Pd6CdGa (P-6m2)

This crystal was modelled from Pd3Al (P63/mmc) by replacing Al by Cd, then replacing 50% of the Cd by Ga in an ordered pattern.

Structure relaxed by PBEsol in our DFT code. Relaxed separately: the hybrid HSE06 (our DFT code), the machine-learned potential PET-MAD-S 1.6 and r2SCAN (our DFT code).

Computing times, on virtual CPUs of a shared AMD EPYC server
Method | k-points | One run
PBEsol (our DFT code) | 8×8×9 | 65 s on 1 CPU
r2SCAN (our DFT code) | 8×8×9 | 53 s on 1 CPU
r2SCAN-L (VASP) | 8×8×9 | not given
HSE06 (our DFT code) | 7×7×7 | 78 s on 8 CPUs
PET-MAD-S 1.6 | n/a | under 1 s on 1 CPU
One run is the wall time to compute the 8-atom cell from scratch, at fixed geometry with those k-points, plus any analysis of its bands, orbitals and charges, which differs between methods.

HSE06 tends to make a metal's bands too wide and its moments too large, so a GGA is often nearer to measurement. The density of states is a broadened average over interpolated bands, and can be 20% or more from the value at the Fermi level itself.

The crystal is hexagonal (P-6m2). Its primitive cell in extended XYZ format, in Å:
8
Lattice="5.5525 0 0 -2.7763 4.8086 0 0 0 4.4844" pbc="T T T"
Ga 0 3.206 1.121
Cd 2.776 1.603 3.363
Pd 2.776 3.222 1.121
Pd 0 1.617 3.363
Pd -1.376 4 3.363
Pd 4.179 0.793 1.121
Pd 1.374 0.793 1.121
Pd 1.376 4 3.363

Property | Method and value
Formation energy (eV/atom) | PBEsol gives −0.337, HSE06 gives −0.479, PET-MAD-S 1.6 gives −0.371, r2SCAN gives −0.354
Volume per atom (Å³) | PBEsol gives 14.97, HSE06 gives 15.41, PET-MAD-S 1.6 gives 15.35, r2SCAN gives 15.31
Bulk modulus (GPa) | PBEsol gives 176, PET-MAD-S 1.6 gives 147
Density of states within 0.4 eV of E_F (states/eV per atom) | PBEsol gives 0.90, HSE06 gives 0.58, r2SCAN gives 0.85
Shear modulus (GPa) | PBEsol gives 15, PET-MAD-S 1.6 gives 33

It has no band gap in PBEsol, and the states at the Fermi level are mainly Pd d. It has none in HSE06 either.

At 0 K, PBEsol finds it unstable, with imaginary vibration at the zone centre (down to 35i cm⁻¹).